Relaxed structures: BaAu2GeS2Se2

In BaAu2GeS2Se2, a fraction x of the Ge atoms was replaced by Si. Every composition used one cell of 16 atoms with 2 of these sites, and the atoms and the lattice relaxed.

BaAu2GeS2Se2 (P21212), relaxed in r2SCAN (VASP):
{"group": "P2_12_12", "cell": {"a": 7.997, "b": 8.241, "c": 6.528}, "sites": [["Au", "4c", 0.0016, 0.3221, 0.2596], ["Ba", "2a", 0, 0, 0.7212], ["Ge", "2b", 0, 0.5, 0.7494], ["S", "4c", 0.1633, 0.3395, 0.5552], ["Se", "4c", 0.1742, 0.6702, 0.9534]]}

BaAu2GeS2Se2 (P21212), relaxed in LDA (Quantum ESPRESSO):
{"group": "P2_12_12", "cell": {"a": 7.442, "b": 8.093, "c": 6.496}, "sites": [["Au", "4c", 0.0038, 0.3241, 0.2613], ["Ba", "2a", 0, 0, 0.7214], ["Ge", "2b", 0, 0.5, 0.7518], ["S", "4c", 0.1756, 0.3372, 0.5582], ["Se", "4c", 0.1865, 0.6719, 0.9557]]}

Ba2Au4SiGeS4Se4 (P2), relaxed in PBEsol (VASP):
{"group": "P2", "cell": {"a": 7.687, "b": 6.455, "c": 8.129, "beta": 90.19}, "sites": [["Au", "2e", 0.0043, 0.5089, 0.6784], ["Au", "2e", 0.4961, 0.9899, 0.1759], ["Ba", "1a", 0, 0.9734, 0], ["Ba", "1d", 0.5, 0.528, 0.5], ["Ge", "1b", 0, 0, 0.5], ["S", "2e", 0.1719, 0.8068, 0.6642], ["S", "2e", 0.3338, 0.6861, 0.1556], ["Se", "2e", 0.1836, 0.2041, 0.3282], ["Se", "2e", 0.3226, 0.302, 0.8347], ["Si", "1c", 0.5, 0.5027, 0]]}

Ba2Au4SiGeS4Se4 (P2), relaxed in LDA (Quantum ESPRESSO):
{"group": "P2", "cell": {"a": 7.436, "b": 6.446, "c": 8.072, "beta": 90.39}, "sites": [["Au", "2e", 0.0035, 0.5094, 0.677], ["Au", "2e", 0.4962, 0.9888, 0.1749], ["Ba", "1a", 0, 0.9746, 0], ["Ba", "1d", 0.5, 0.5299, 0.5], ["Ge", "1b", 0, 0.0012, 0.5], ["S", "2e", 0.1758, 0.8079, 0.6652], ["S", "2e", 0.329, 0.6849, 0.1547], ["Se", "2e", 0.1891, 0.2038, 0.3296], ["Se", "2e", 0.3181, 0.3017, 0.8344], ["Si", "1c", 0.5, 0.5016, 0]]}

Ba2Au4SiGeS4Se4 (P2), relaxed in HSE06 (VASP):
{"group": "P2", "cell": {"a": 8.11, "b": 6.472, "c": 8.203, "beta": 90.06}, "sites": [["Au", "2e", 0.0014, 0.493, 0.319], ["Au", "2e", 0.4995, 0.0077, 0.8219], ["Ba", "1a", 0, 0.0217, 0], ["Ba", "1d", 0.5, 0.4783, 0.5], ["Ge", "1b", 0, 0.0029, 0.5], ["S", "2e", 0.1598, 0.1947, 0.3374], ["S", "2e", 0.3462, 0.312, 0.8438], ["Se", "2e", 0.1727, 0.7996, 0.6698], ["Se", "2e", 0.3326, 0.6941, 0.1622], ["Si", "1c", 0.5, 0.4948, 0]]}

BaAu2SiS2Se2 (P21212), relaxed in PBEsol (VASP):
{"group": "P2_12_12", "cell": {"a": 7.677, "b": 8.1, "c": 6.408}, "sites": [["Au", "4c", 0.0044, 0.3228, 0.2587], ["Ba", "2a", 0, 0, 0.7241], ["S", "4c", 0.1671, 0.343, 0.5639], ["Se", "4c", 0.1793, 0.6647, 0.9468], ["Si", "2b", 0, 0.5, 0.7467]]}

BaAu2SiS2Se2 (P21212), relaxed in HSE06 (VASP):
{"group": "P2_12_12", "cell": {"a": 8.096, "b": 8.168, "c": 6.428}, "sites": [["Au", "4c", 0.0007, 0.3204, 0.2569], ["Ba", "2a", 0, 0, 0.7303], ["S", "4c", 0.155, 0.3434, 0.5621], ["Se", "4c", 0.1692, 0.6623, 0.9433], ["Si", "2b", 0, 0.5, 0.7444]]}
